Relaxed structures: Hg3Zn2Se5

In Hg3Zn2Se5, every Se atom was replaced by S or Te. Each began in the structure of Hg3Zn2Se5, and the atoms and the lattice relaxed within its symmetry.

Hg3Zn2Se5 (Cm), relaxed in HSE06 (VASP):
{"group": "Cm", "cell": {"a": 14.034, "b": 4.219, "c": 10.372, "beta": 119.29}, "sites": [["Hg", "2a", 0.1012, 0.5, 0.3925], ["Hg", "2a", 0.202, 0, 0.8006], ["Hg", "2a", 0.299, 0.5, 0.2093], ["Se", "2a", 0.0902, 0.5, 0.6424], ["Se", "2a", 0.1894, 0, 0.049], ["Se", "2a", 0.3138, 0.5, 0.4751], ["Se", "2a", 0.408, 0, 0.8522], ["Se", "2a", 0.496, 0.5, 0.2283], ["Zn", "2a", 0.4038, 0, 0.61], ["Zn", "2a", 0.4966, 0.5, 0.9905]]}

Hg3Zn2Se5 (Cm), relaxed in AM05 (SIESTA):
{"group": "Cm", "cell": {"a": 13.887, "b": 4.202, "c": 10.261, "beta": 119.3}, "sites": [["Hg", "2a", 0.1026, 0.5, 0.3872], ["Hg", "2a", 0.1983, 0, 0.7993], ["Hg", "2a", 0.298, 0.5, 0.2109], ["Se", "2a", 0.0907, 0.5, 0.6394], ["Se", "2a", 0.1894, 0, 0.0507], ["Se", "2a", 0.3166, 0.5, 0.4792], ["Se", "2a", 0.4068, 0, 0.8534], ["Se", "2a", 0.4953, 0.5, 0.2272], ["Zn", "2a", 0.4067, 0, 0.6141], ["Zn", "2a", 0.4956, 0.5, 0.9886]]}

Hg3Zn2S5 (Cm), relaxed in PBEsol (VASP):
{"group": "Cm", "cell": {"a": 13.304, "b": 3.985, "c": 9.832, "beta": 119.23}, "sites": [["Hg", "2a", 0.2004, 0, 0.7878], ["Hg", "2a", 0.2964, 0.5, 0.1978], ["Hg", "2a", 0.3989, 0, 0.6082], ["S", "2a", 0.0053, 0, 0.7766], ["S", "2a", 0.0906, 0.5, 0.148], ["S", "2a", 0.1844, 0, 0.5206], ["S", "2a", 0.3128, 0.5, 0.9514], ["S", "2a", 0.4117, 0, 0.3589], ["Zn", "2a", 0.0041, 0, 0.0118], ["Zn", "2a", 0.0956, 0.5, 0.3889]]}

Hg3Zn2S5 (Cm), relaxed in r2SCAN (VASP):
{"group": "Cm", "cell": {"a": 13.415, "b": 4.005, "c": 9.907, "beta": 119.23}, "sites": [["Hg", "2a", 0.2009, 0, 0.7868], ["Hg", "2a", 0.2951, 0.5, 0.1978], ["Hg", "2a", 0.3996, 0, 0.6087], ["S", "2a", 0.0062, 0, 0.7781], ["S", "2a", 0.0898, 0.5, 0.148], ["S", "2a", 0.1845, 0, 0.5196], ["S", "2a", 0.3132, 0.5, 0.9521], ["S", "2a", 0.4122, 0, 0.3592], ["Zn", "2a", 0.0033, 0, 0.0111], ["Zn", "2a", 0.0951, 0.5, 0.3886]]}

Hg3Zn2S5 (Cm), relaxed in AM05 (SIESTA):
{"group": "Cm", "cell": {"a": 13.196, "b": 4.005, "c": 9.775, "beta": 119.01}, "sites": [["Hg", "2a", 0.2059, 0, 0.7859], ["Hg", "2a", 0.3007, 0.5, 0.2016], ["Hg", "2a", 0.3979, 0, 0.6189], ["S", "2a", 0.0075, 0, 0.7759], ["S", "2a", 0.0907, 0.5, 0.1454], ["S", "2a", 0.1815, 0, 0.515], ["S", "2a", 0.3115, 0.5, 0.9497], ["S", "2a", 0.4091, 0, 0.3627], ["Zn", "2a", 0.0044, 0, 0.0112], ["Zn", "2a", 0.0909, 0.5, 0.3837]]}

Hg3Zn2Te5 (Cm), relaxed in r2SCAN (VASP):
{"group": "Cm", "cell": {"a": 14.965, "b": 4.508, "c": 11.063, "beta": 119.33}, "sites": [["Hg", "2a", 0.2003, 0, 0.7911], ["Hg", "2a", 0.2984, 0.5, 0.1996], ["Hg", "2a", 0.3991, 0, 0.6069], ["Te", "2a", 0.0032, 0, 0.7698], ["Te", "2a", 0.0928, 0.5, 0.1479], ["Te", "2a", 0.1876, 0, 0.5273], ["Te", "2a", 0.3092, 0.5, 0.9502], ["Te", "2a", 0.4092, 0, 0.3569], ["Zn", "2a", 0.0029, 0, 0.0089], ["Zn", "2a", 0.0972, 0.5, 0.3913]]}

Hg3Zn2Te5 (Cm), relaxed in AM05 (SIESTA):
{"group": "Cm", "cell": {"a": 14.815, "b": 4.468, "c": 10.94, "beta": 119.44}, "sites": [["Hg", "2a", 0.1012, 0.5, 0.3949], ["Hg", "2a", 0.2007, 0, 0.8007], ["Hg", "2a", 0.3001, 0.5, 0.2065], ["Te", "2a", 0.0918, 0.5, 0.6442], ["Te", "2a", 0.1913, 0, 0.0499], ["Te", "2a", 0.3114, 0.5, 0.4699], ["Te", "2a", 0.4061, 0, 0.8519], ["Te", "2a", 0.4977, 0.5, 0.2327], ["Zn", "2a", 0.4027, 0, 0.6078], ["Zn", "2a", 0.4969, 0.5, 0.9915]]}

Hg3Zn2S5 (Cm), held on the lattice of Hg3Zn2Se5, relaxed in HSE06 (VASP):
{"group": "Cm", "cell": {"a": 14.032, "b": 4.218, "c": 10.373, "beta": 119.29}, "sites": [["Hg", "2a", 0.2024, 0, 0.7932], ["Hg", "2a", 0.2999, 0.5, 0.2017], ["Hg", "2a", 0.3983, 0, 0.6078], ["S", "2a", 0.0031, 0, 0.7706], ["S", "2a", 0.0921, 0.5, 0.1481], ["S", "2a", 0.1863, 0, 0.5262], ["S", "2a", 0.3112, 0.5, 0.9513], ["S", "2a", 0.4102, 0, 0.3566], ["Zn", "2a", 0.0014, 0, 0.0064], ["Zn", "2a", 0.0949, 0.5, 0.3881]]}

Hg3Zn2S5 (Cm), held on the lattice of Hg3Zn2Se5, relaxed in PBEsol (VASP):
{"group": "Cm", "cell": {"a": 13.919, "b": 4.182, "c": 10.291, "beta": 119.27}, "sites": [["Hg", "2a", 0.1019, 0.5, 0.3922], ["Hg", "2a", 0.2004, 0, 0.7989], ["Hg", "2a", 0.298, 0.5, 0.2076], ["S", "2a", 0.0888, 0.5, 0.6425], ["S", "2a", 0.1877, 0, 0.0483], ["S", "2a", 0.315, 0.5, 0.4761], ["S", "2a", 0.4085, 0, 0.8521], ["S", "2a", 0.4964, 0.5, 0.2272], ["Zn", "2a", 0.4054, 0, 0.6125], ["Zn", "2a", 0.498, 0.5, 0.9926]]}

Hg3Zn2S5 (Cm), held on the lattice of Hg3Zn2Se5, relaxed in r2SCAN (VASP):
{"group": "Cm", "cell": {"a": 14.017, "b": 4.204, "c": 10.36, "beta": 119.26}, "sites": [["Hg", "2a", 0.2029, 0, 0.7913], ["Hg", "2a", 0.2991, 0.5, 0.2017], ["Hg", "2a", 0.3982, 0, 0.6092], ["S", "2a", 0.0042, 0, 0.7745], ["S", "2a", 0.0907, 0.5, 0.1477], ["S", "2a", 0.1843, 0, 0.5221], ["S", "2a", 0.313, 0.5, 0.952], ["S", "2a", 0.4119, 0, 0.358], ["Zn", "2a", 0.0016, 0, 0.0073], ["Zn", "2a", 0.0939, 0.5, 0.3862]]}

Hg3Zn2S5 (Cm), held on the lattice of Hg3Zn2Se5, relaxed in AM05 (SIESTA):
{"group": "Cm", "cell": {"a": 13.888, "b": 4.202, "c": 10.26, "beta": 119.3}, "sites": [["Hg", "2a", 0.1018, 0.5, 0.3901], ["Hg", "2a", 0.1974, 0, 0.7981], ["Hg", "2a", 0.2975, 0.5, 0.2071], ["S", "2a", 0.0904, 0.5, 0.6425], ["S", "2a", 0.1896, 0, 0.0497], ["S", "2a", 0.314, 0.5, 0.474], ["S", "2a", 0.407, 0, 0.8521], ["S", "2a", 0.497, 0.5, 0.2298], ["Zn", "2a", 0.4065, 0, 0.6135], ["Zn", "2a", 0.4987, 0.5, 0.9931]]}
